Relaxed structures: GeSn4S2Te3

In GeSn4S2Te3, every Ge atom was replaced by Mg or Hg. Each began in the structure of GeSn4S2Te3, and the atoms and the lattice relaxed within its symmetry.

MgSn4S2Te3 (I4/mmm), unstable to distortion according to a learned potential, relaxed in PBEsol:
{"group": "I4/mmm", "cell": {"a": 4.261, "c": 29.952}, "sites": [["Mg", "2a", 0, 0, 0], ["S", "4e", 0, 0, 0.0918], ["Sn", "4e", 0, 0, 0.1902], ["Sn", "4e", 0, 0, 0.4012], ["Te", "2b", 0, 0, 0.5], ["Te", "4e", 0, 0, 0.2965]]}

HgSn4S2Te3 (I4/mmm), unstable to distortion according to a learned potential, relaxed in PBEsol:
{"group": "I4/mmm", "cell": {"a": 4.219, "c": 31.326}, "sites": [["Hg", "2a", 0, 0, 0], ["S", "4e", 0, 0, 0.1045], ["Sn", "4e", 0, 0, 0.1886], ["Sn", "4e", 0, 0, 0.3997], ["Te", "2b", 0, 0, 0.5], ["Te", "4e", 0, 0, 0.2985]]}
